CrCoCuIn (P4/nmm)

CrCoCuIn was derived from CrCo2In (Fm-3m) by making a 1 + 1 superlattice of Co and Cu (001) planes.

VASP relaxed the cell in PBEsol, with PBE PAW potentials (Cr_pv, Co, Cu, In_d), a 500 eV cutoff, Gaussian smearing of 0.1 eV. A copy was also relaxed with the machine-learned potential PET-OMat-S.

Computing times, on virtual CPUs of a shared AMD EPYC server
Method | k-points | One run
PBEsol (VASP) | 9×9×6 | not given
r2SCAN (GPAW) | 9×9×6 | 6.2 min on 8 CPUs
PET-OMat-S | n/a | under 1 s on 1 CPU
PBEsol+DMFT (w2dynamics) | 8×8×6 | not given
One run is the wall time to compute the 8-atom cell from scratch, at fixed geometry with those k-points, plus any analysis of its bands, orbitals and charges, which differs between methods. DMFT's k-points and times are for primitive cells, which can have fewer atoms, and one run covers its bands and all the iterations of its loop.

The anisotropy is the energy with the spins across an axis, as a mean over such directions, less that with them along it. Here that axis is the crystal's main axis of symmetry. It is the spin-orbit part alone, with no dipolar or shape energy, for a perfectly ordered crystal at 0 K, from the magnetic force theorem on a finer k-mesh than the one listed (in the first method, 16×16×10). In tests on 17 metals, PBEsol gave the measured sign for 16, but came within a factor of two for only 10. The spins were started parallel, and another order may lie lower.

Property | Method and value
Formation energy (eV/atom) | PBEsol gives 0.217, PET-OMat-S gives 0.202
Spin moment per atom (μB) | PBEsol gives 0.85
Volume per atom (Å³) | PBEsol gives 13.50, PET-OMat-S gives 14.05
Magnetocrystalline anisotropy (positive for an easy axis), in meV/atom | PBEsol gives 0.078

It has no band gap in PBEsol, and the states at the Fermi level are mainly Cr d and Co d. r2SCAN in the program GPAW disagrees on the spin moment per atom, giving 1.11 μB. Dynamical mean-field theory (PBEsol+DMFT in w2dynamics; U = 7.3 eV and J = 0.88 eV on Co d; U = 4.5 eV and J = 0.7 eV on Cr d) describes the paramagnet at 600 K. Such results depend on U and J. The paramagnet is a bad metal, in which d electrons of Cr scatter too strongly to form quasiparticles, so it has no mass enhancement. It has unscreened d moments of up to 3.5 μB.

At 0 K, PET-OMat-S finds no imaginary vibration in a supercell of 64 atoms. In PBEsol it is unstable against its elements.

The crystal is tetragonal (P4/nmm). Its primitive cell in JSON:
{"lattice_angstrom": [[0.0, -4.1533, 0.0], [-4.1533, 0.0, 0.0], [0.0, 0.0, -6.2607]], "species": ["Cr", "Cr", "Cu", "Cu", "Co", "Co", "In", "In"], "fractional": [[0.0, 0.0, 0.0271], [0.5, 0.5, 0.4729], [0.0, 0.5, 0.75], [0.5, 0.0, 0.75], [0.5, 0.0, 0.25], [0.0, 0.5, 0.25], [0.5, 0.5, 0.0001], [0.0, 0.0, 0.4999]]}